Relaxed structures: CsRb2IrO4

In CsRb2IrO4, one O atom in 16 was replaced by N, F or S. All runs used one cell of 32 atoms, in which the atoms and the lattice relaxed.

CsRb2IrO4 (I-4m2), spin-polarized, relaxed in r2SCAN+rVV10:
{"group": "I-4m2", "cell": {"a": 6.571, "c": 7.52}, "sites": [["Cs", "2a", 0, 0, 0], ["Ir", "2c", 0, 0.5, 0.25], ["O", "8h", 0.1993, 0.3007, 0.25], ["Rb", "2b", 0, 0, 0.5], ["Rb", "2d", 0, 0.5, 0.75]]}

CsRb2IrO4 (I-4m2), spin-polarized, relaxed in HISS:
{"group": "I-4m2", "cell": {"a": 6.561, "c": 7.773}, "sites": [["Cs", "2a", 0, 0, 0], ["Ir", "2c", 0, 0.5, 0.25], ["O", "8h", 0.1967, 0.3033, 0.25], ["Rb", "2b", 0, 0, 0.5], ["Rb", "2d", 0, 0.5, 0.75]]}

CsRb2IrO4 (I-4m2), spin-polarized, relaxed in HSE06:
{"group": "I-4m2", "cell": {"a": 6.604, "c": 7.853}, "sites": [["Cs", "2a", 0, 0, 0], ["Ir", "2c", 0, 0.5, 0.25], ["O", "8h", 0.1969, 0.3031, 0.25], ["Rb", "2b", 0, 0, 0.5], ["Rb", "2d", 0, 0.5, 0.75]]}

N substituting for O in CsRb2IrO4 (I-4m2), 1 in 16, spin-polarized, relaxed in r2SCAN:
32
Lattice="6.6178 -6.6178 0 -6.6205 -6.6205 -0.0031 -0.0005 6.6173 -7.6798" pbc="T T T"
Cs 0.017 -0.002 -7.676
Rb 3.311 3.296 -7.669
O -1.392 -4.602 -5.83
N 1.263 -4.576 -5.762
Ir 0.05 -3.363 -5.762
O -5.32 -1.991 -5.75
O -1.273 -2.04 -5.762
O 5.299 -1.991 -5.76
Rb -3.24 -0.073 -5.762
Rb 3.295 0.012 -5.76
O -1.321 2.008 -5.773
O 1.302 2.005 -5.76
Ir -0.006 3.314 -5.76
O 1.289 -1.921 -5.694
Rb 0.011 -0.004 -3.851
Rb -0.047 -6.672 -3.82
Cs -3.311 -3.33 -3.847
Cs 3.338 -3.267 -3.828
Ir 3.301 -6.621 -1.954
O 1.989 -5.313 -1.986
O 4.614 -5.313 -1.958
Rb 0.001 -9.941 -1.894
O -1.996 -7.926 -1.913
O 1.993 -7.935 -1.936
Ir -3.31 -6.614 -1.89
O -4.617 -5.302 -1.858
O -1.996 -5.306 -1.908
Rb 0.011 -3.313 -1.95
O -2.005 -1.316 -1.931
O 2.003 -1.306 -1.883
Cs 6.575 -6.648 -0.013
Rb -3.259 -3.265 -0.024

N substituting for O in CsRb2IrO4 (I-4m2), 1 in 16, spin-polarized, relaxed in PBEsol (doubtful):
32
Lattice="6.5672 -6.5672 0 -6.5697 -6.5697 0 0.0012 6.5685 -7.5935" pbc="T T T"
Cs 0.019 0.002 -7.589
Rb 3.289 3.27 -7.583
O -1.391 -4.571 -5.769
N 1.267 -4.552 -5.695
Ir 0.048 -3.333 -5.695
O -5.269 -1.965 -5.68
O -1.274 -2.011 -5.695
O 5.25 -1.965 -5.695
Rb -3.221 -0.064 -5.695
Rb 3.272 0.013 -5.695
O -1.32 1.984 -5.71
O 1.303 1.982 -5.695
Ir -0.005 3.29 -5.695
O 1.286 -1.894 -5.621
Rb -0.043 -6.618 -3.779
Cs -3.287 -3.304 -3.801
Cs 3.309 -3.244 -3.79
Rb 0.015 -0.004 -3.808
O 1.965 -5.264 -1.965
Rb 0.001 -9.866 -1.871
O -1.97 -7.876 -1.894
O 1.97 -7.885 -1.907
Ir -3.283 -6.564 -1.869
Ir 3.278 -6.571 -1.928
O -1.968 -5.256 -1.89
O 4.588 -5.262 -1.934
Rb 0.012 -3.287 -1.925
O -1.977 -1.316 -1.902
O 1.979 -1.305 -1.863
O -4.589 -5.251 -1.832
Cs 6.528 -6.593 -0.007
Rb -3.235 -3.243 -0.018

N substituting for O in CsRb2IrO4 (I-4m2), 1 in 16, spin-polarized, relaxed in r2SCAN+rVV10:
32
Lattice="6.5848 -6.5848 0 -6.5883 -6.5883 -0.0029 0.0001 6.5848 -7.5117" pbc="T T T"
Cs 0.016 -0.003 -7.51
Rb 3.295 3.279 -7.505
O -1.384 -4.591 -5.697
N 1.269 -4.566 -5.636
Ir 0.056 -3.352 -5.636
O -5.288 -1.978 -5.626
O -1.267 -2.03 -5.636
O 5.269 -1.977 -5.634
O 1.294 -1.913 -5.575
Rb -3.222 -0.075 -5.636
Rb 3.28 0.011 -5.634
O -1.319 1.991 -5.645
O 1.303 1.989 -5.634
Ir -0.005 3.296 -5.634
Cs -3.294 -3.313 -3.761
Rb 0.012 -0.003 -3.763
Rb -0.048 -6.632 -3.741
Cs 3.32 -3.252 -3.745
Rb -0.002 -9.888 -1.86
O -1.985 -7.891 -1.867
O 1.976 -7.898 -1.896
Ir 3.283 -6.585 -1.911
O -1.984 -5.273 -1.863
O 1.972 -5.278 -1.941
O 4.594 -5.278 -1.912
Rb 0.007 -3.294 -1.9
O -1.991 -1.312 -1.892
Ir -3.297 -6.58 -1.849
O -4.604 -5.269 -1.819
O 1.984 -1.302 -1.845
Cs 6.543 -6.613 -0.012
Rb -3.25 -3.248 -0.018

F substituting for O in CsRb2IrO4 (I-4m2), 1 in 16, spin-polarized, relaxed in r2SCAN:
32
Lattice="6.6493 -6.6493 0 -6.5711 -6.5711 0.0278 -0.0225 6.6268 -7.7201" pbc="T T T"
Cs -6.571 0.058 -7.69
O 1.383 -2.134 -5.927
F 1.476 -4.737 -5.773
Ir -0.101 -3.159 -5.773
O -5.262 -1.953 -5.785
O 5.337 -2.027 -5.787
O -1.399 -1.862 -5.773
Rb -3.29 0.029 -5.773
Rb 3.332 -0.022 -5.787
O -1.308 2.001 -5.76
O 1.313 1.998 -5.787
Ir -0.001 3.312 -5.787
O -1.126 -4.644 -5.618
Cs 3.331 -3.339 -3.855
Rb 0.081 -6.629 -3.822
Cs -3.301 -3.261 -3.825
Rb -0.031 0.047 -3.825
Rb 0.008 -3.298 -2.004
O 1.986 -1.322 -1.974
O -1.961 -7.895 -1.944
O 2.036 -7.924 -1.91
Ir -3.272 -6.584 -1.931
Ir 3.346 -6.615 -1.894
O -4.584 -5.272 -1.91
O -1.963 -5.275 -1.915
O 2.034 -5.303 -1.916
O 4.655 -5.303 -1.88
O -1.993 -1.277 -1.881
Rb 0.06 -9.895 -1.822
Cs 0.023 -6.586 0
Rb -3.258 -3.32 -0.003
Rb 3.286 -3.286 -0.028

F substituting for O in CsRb2IrO4 (I-4m2), 1 in 16, spin-polarized, relaxed in PBEsol:
32
Lattice="6.5923 -6.5923 0 -6.5215 -6.5215 0.026 -0.0199 6.5725 -7.6498" pbc="T T T"
O 1.379 -2.118 -5.891
F 1.457 -4.695 -5.721
Ir -0.09 -3.147 -5.721
O 5.28 -1.996 -5.734
O -5.21 -1.929 -5.735
O -1.389 -1.848 -5.721
Rb -3.263 0.026 -5.721
Rb 3.304 -0.02 -5.734
O -1.309 1.972 -5.707
O 1.315 1.969 -5.734
Ir 0 3.284 -5.734
O -1.12 -4.616 -5.551
Rb 0.073 -6.607 -3.772
Cs 3.323 -3.309 -3.81
Cs -3.289 -3.23 -3.79
Rb -0.04 0.069 -3.779
Rb 0.006 -3.272 -2.022
O 1.957 -1.32 -1.963
O 2.003 -7.871 -1.891
O -1.939 -7.844 -1.927
Ir 3.313 -6.559 -1.875
Ir -3.251 -6.531 -1.917
O -4.563 -5.217 -1.889
O -1.939 -5.221 -1.902
O 1.999 -5.247 -1.903
O 4.624 -5.245 -1.855
O -1.966 -1.279 -1.866
Rb 0.055 -9.816 -1.77
Cs 0.013 -6.521 -0.002
Rb -3.203 -3.291 -0.02
Rb 3.235 -3.248 -0.039
Cs 0.021 -0.019 -0.008

F substituting for O in CsRb2IrO4 (I-4m2), 1 in 16, spin-polarized, relaxed in r2SCAN+rVV10:
32
Lattice="6.6129 -6.6129 0 -6.5411 -6.5411 0.0249 -0.0207 6.5921 -7.5499" pbc="T T T"
O 1.374 -2.11 -5.79
O 5.3 -2.007 -5.659
O -5.234 -1.939 -5.656
Rb 3.312 -0.019 -5.659
O 1.31 1.983 -5.659
Ir -0.003 3.296 -5.659
F 1.459 -4.707 -5.647
Ir -0.105 -3.143 -5.647
O -1.402 -1.846 -5.647
Rb -3.28 0.032 -5.647
O -1.309 1.986 -5.638
O -1.138 -4.622 -5.504
Cs 3.31 -3.32 -3.768
Rb 0.075 -6.592 -3.739
Cs -3.283 -3.249 -3.743
Rb -0.025 0.036 -3.749
O -1.946 -7.865 -1.904
O 2.02 -7.893 -1.865
Ir -3.256 -6.556 -1.889
Ir 3.328 -6.584 -1.854
O 2.017 -5.274 -1.876
O -4.566 -5.244 -1.868
O -1.947 -5.247 -1.879
Rb 0.009 -3.284 -1.94
O 1.973 -1.322 -1.924
Rb 0.057 -9.849 -1.804
O 4.636 -5.272 -1.845
O -1.975 -1.281 -1.84
Cs 0.022 -6.557 0
Cs -6.52 -6.537 0.024
Rb -3.248 -3.302 -0.005
Rb 3.278 -3.274 -0.02

F substituting for O in CsRb2IrO4 (I-4m2), 1 in 16, spin-polarized, relaxed in HISS:
32
Lattice="6.6131 -6.6131 0 -6.5275 -6.5275 0.0294 -0.0256 6.5875 -7.8091" pbc="T T T"
Cs -6.535 0.055 -7.776
O 1.376 -2.141 -6.005
O -5.236 -1.952 -5.863
O 5.321 -2.032 -5.853
Rb 3.314 -0.024 -5.853
O 1.295 1.995 -5.853
Ir 0 3.29 -5.853
F 1.471 -4.709 -5.838
Ir -0.092 -3.146 -5.838
O -1.377 -1.861 -5.838
Rb -3.259 0.021 -5.838
O -1.286 1.999 -5.814
O -1.097 -4.614 -5.672
Rb 0.078 -6.593 -3.865
Cs 3.32 -3.316 -3.901
Cs -3.278 -3.237 -3.872
Rb -0.036 0.055 -3.866
O -1.962 -7.829 -1.964
Rb 0.008 -3.276 -2.042
O 1.982 -1.299 -2.005
O 2.036 -7.86 -1.947
Ir 3.326 -6.573 -1.918
Ir -3.253 -6.538 -1.95
O 2.034 -5.28 -1.941
O 4.614 -5.28 -1.892
O -4.545 -5.247 -1.927
O -1.966 -5.248 -1.921
O -1.997 -1.25 -1.904
Rb 0.064 -9.833 -1.826
Cs 0.025 -6.548 0.004
Rb -3.233 -3.291 -0.002
Rb 3.26 -3.262 -0.031

F substituting for O in CsRb2IrO4 (I-4m2), 1 in 16, spin-polarized, relaxed in HSE06:
32
Lattice="6.6579 -6.6579 0 -6.5685 -6.5685 0.0286 -0.028 6.6299 -7.8897" pbc="T T T"
Cs -6.575 0.055 -7.858
O 1.383 -2.156 -6.067
F 1.488 -4.747 -5.899
Ir -0.097 -3.162 -5.899
O -5.268 -1.963 -5.923
O 5.356 -2.046 -5.914
O -1.388 -1.871 -5.899
Rb -3.281 0.022 -5.899
Rb 3.335 -0.026 -5.914
O -1.297 2.009 -5.876
O 1.304 2.005 -5.914
Ir -0.001 3.31 -5.914
O -1.103 -4.642 -5.732
Rb 0.088 -6.636 -3.91
Cs -3.304 -3.256 -3.911
Cs 3.343 -3.342 -3.941
Rb -0.037 0.059 -3.904
Rb 0.007 -3.297 -2.074
O -1.972 -7.881 -1.987
O 2.048 -7.914 -1.964
Ir -3.273 -6.58 -1.974
O -4.575 -5.279 -1.95
O 2.048 -5.314 -1.959
O 1.993 -1.311 -2.029
Ir 3.349 -6.616 -1.935
O -1.975 -5.28 -1.945
O 4.648 -5.314 -1.908
O -2.009 -1.259 -1.922
Rb 0.066 -9.896 -1.835
Cs 0.025 -6.585 0.002
Rb -3.253 -3.319 0.001
Rb 3.278 -3.284 -0.034

S substituting for O in CsRb2IrO4 (I-4m2), 1 in 16, spin-polarized, relaxed in r2SCAN:
32
Lattice="6.8448 -6.8448 0 -6.5846 -6.5846 -0.0493 -0.159 6.6858 -7.7901" pbc="T T T"
O -1.452 -4.456 -6.102
S 1.389 -4.725 -5.873
Ir -0.223 -3.112 -5.873
O -5.352 -1.956 -5.866
O -1.521 -1.814 -5.873
Rb -3.346 0.01 -5.873
O -1.38 2.016 -5.881
O 5.455 -2.207 -5.849
Rb 3.338 -0.089 -5.849
O 1.243 2.006 -5.849
Ir -0.071 3.32 -5.849
O 1.12 -1.884 -5.645
Cs -3.414 -3.313 -3.908
Rb -0.058 0.114 -3.897
Rb 0.156 -7.021 -3.802
Cs 3.631 -3.417 -3.781
Rb 0.163 -3.436 -2.366
O -2.037 -1.31 -2.057
Ir 3.505 -6.828 -1.968
Ir -3.194 -6.681 -1.989
O 4.834 -5.535 -1.983
O -4.52 -5.385 -2.018
O -1.886 -5.364 -2.05
O 2.187 -8.136 -1.907
O -1.867 -7.985 -1.899
O 2.208 -5.501 -1.938
O 2.099 -1.426 -1.925
Rb 0.26 -10.184 -1.591
Rb -3.001 -3.332 -0.155
Cs -0.02 -0.223 -0.127
Cs 0.136 -6.607 -0.049
Rb 3.294 -3.379 -0.01

S substituting for O in CsRb2IrO4 (I-4m2), 1 in 16, spin-polarized, relaxed in PBEsol:
32
Lattice="6.7934 -6.7934 0 -6.528 -6.528 -0.0421 -0.1574 6.636 -7.7155" pbc="T T T"
Rb 3.112 3.286 -7.713
O -1.464 -4.421 -6.007
S 1.383 -4.684 -5.813
Ir -0.219 -3.081 -5.813
O 5.404 -2.177 -5.792
O -5.296 -1.92 -5.8
O -1.521 -1.78 -5.813
Rb 3.315 -0.088 -5.792
Rb -3.324 0.023 -5.813
O -1.381 1.995 -5.826
O 1.242 1.985 -5.792
Ir -0.071 3.298 -5.792
O 1.12 -1.837 -5.619
Cs -3.384 -3.281 -3.865
Rb -0.059 0.115 -3.871
Rb 0.167 -6.965 -3.766
Cs 3.611 -3.402 -3.74
Rb 0.164 -3.414 -2.36
Ir -3.161 -6.629 -1.965
O 4.816 -5.486 -1.962
O -4.489 -5.333 -1.984
O -1.856 -5.311 -2.024
O -2.006 -1.311 -2.022
O 2.167 -8.081 -1.887
O -1.832 -7.931 -1.889
Ir 3.486 -6.776 -1.945
O 2.19 -5.448 -1.926
O 2.077 -1.432 -1.907
Rb 0.27 -10.101 -1.55
Rb -2.972 -3.311 -0.145
Cs -0.007 -0.227 -0.128
Cs 0.137 -6.553 -0.045

S substituting for O in CsRb2IrO4 (I-4m2), 1 in 16, spin-polarized, relaxed in r2SCAN+rVV10:
32
Lattice="6.7847 -6.7847 0 -6.5726 -6.5726 -0.0454 -0.1333 6.6514 -7.5959" pbc="T T T"
O -1.427 -4.487 -5.914
S 1.418 -4.745 -5.725
Ir -0.179 -3.148 -5.725
O 5.407 -2.162 -5.703
O -5.329 -1.959 -5.729
O -1.477 -1.85 -5.725
Rb 3.317 -0.072 -5.703
Rb -3.286 -0.042 -5.725
O -1.368 2.002 -5.721
O 1.254 1.992 -5.703
Ir -0.059 3.305 -5.703
O 1.159 -1.9 -5.537
Cs -3.386 -3.309 -3.818
Rb -0.04 0.088 -3.8
Rb 0.094 -6.944 -3.718
Cs 3.567 -3.359 -3.695
Rb 0.127 -3.401 -2.217
O -4.538 -5.346 -1.969
O -1.905 -5.331 -1.979
O -2.029 -1.3 -2.026
O 2.137 -8.074 -1.876
Ir 3.449 -6.763 -1.928
Ir -3.216 -6.643 -1.926
O 4.775 -5.467 -1.932
O 2.152 -5.44 -1.886
O 2.061 -1.396 -1.877
O -1.894 -7.95 -1.829
Rb 0.207 -10.106 -1.638
Rb -3.035 -3.288 -0.136
Cs -0.047 -0.188 -0.115
Cs 0.115 -6.593 -0.037
Rb 3.29 -3.366 -0.009

S substituting for O in CsRb2IrO4 (I-4m2), 1 in 16, spin-polarized, relaxed in HISS:
32
Lattice="6.8461 -6.8461 0 -6.5269 -6.5269 -0.048 -0.1871 6.6589 -7.8772" pbc="T T T"
O -1.413 -4.401 -6.152
O -1.366 2.017 -5.953
S 1.367 -4.672 -5.938
Ir -0.261 -3.043 -5.938
O 5.469 -2.247 -5.914
O -5.321 -1.939 -5.923
O -1.538 -1.767 -5.938
Rb 3.328 -0.105 -5.914
Rb -3.367 0.062 -5.938
O 1.216 2.006 -5.914
Ir -0.079 3.301 -5.914
O 1.096 -1.892 -5.724
Rb 0.207 -7.009 -3.85
Cs -3.403 -3.278 -3.928
Rb -0.07 0.13 -3.945
Cs 3.657 -3.442 -3.814
Rb 0.2 -3.445 -2.43
O -4.459 -5.377 -2.052
O -1.865 -5.339 -2.071
O -2.045 -1.288 -2.061
Ir 3.528 -6.819 -1.981
Ir -3.145 -6.645 -2.018
O 4.847 -5.556 -2.006
O 2.221 -8.098 -1.928
O -1.83 -7.919 -1.938
O 2.259 -5.505 -1.947
O 2.12 -1.437 -1.945
Rb 0.328 -10.164 -1.569
Cs 0.16 -6.561 -0.071
Rb -2.955 -3.324 -0.148
Cs 0.005 -0.248 -0.137
Rb 3.279 -3.366 -0.006

S substituting for O in CsRb2IrO4 (I-4m2), 1 in 16, spin-polarized, relaxed in HSE06:
32
Lattice="6.8935 -6.8935 0 -6.5683 -6.5683 -0.0445 -0.188 6.7056 -7.955" pbc="T T T"
O -1.428 -4.424 -6.203
S 1.369 -4.691 -5.994
Ir -0.271 -3.052 -5.994
O 5.508 -2.262 -5.972
O -5.352 -1.948 -5.977
O -1.556 -1.766 -5.994
Rb 3.356 -0.11 -5.972
Rb -3.397 0.075 -5.994
O -1.374 2.03 -6.011
O 1.227 2.019 -5.972
Ir -0.078 3.324 -5.972
O 1.102 -1.894 -5.786
Cs -3.43 -3.296 -3.96
Rb -0.072 0.139 -3.981
Rb 0.217 -7.06 -3.892
Cs 3.694 -3.473 -3.853
Rb 0.202 -3.468 -2.477
O -4.484 -5.413 -2.071
O -1.871 -5.374 -2.094
O -2.052 -1.299 -2.07
O -1.835 -7.975 -1.963
Ir 3.557 -6.868 -1.992
Ir -3.16 -6.691 -2.041
O 4.886 -5.594 -2.017
O 2.279 -5.543 -1.962
O 2.135 -1.452 -1.971
O 2.24 -8.156 -1.939
Rb 0.334 -10.23 -1.556
Cs 0.161 -6.598 -0.073
Rb -2.968 -3.351 -0.141
Cs 0.013 -0.26 -0.136
Rb 3.295 -3.388 -0.008
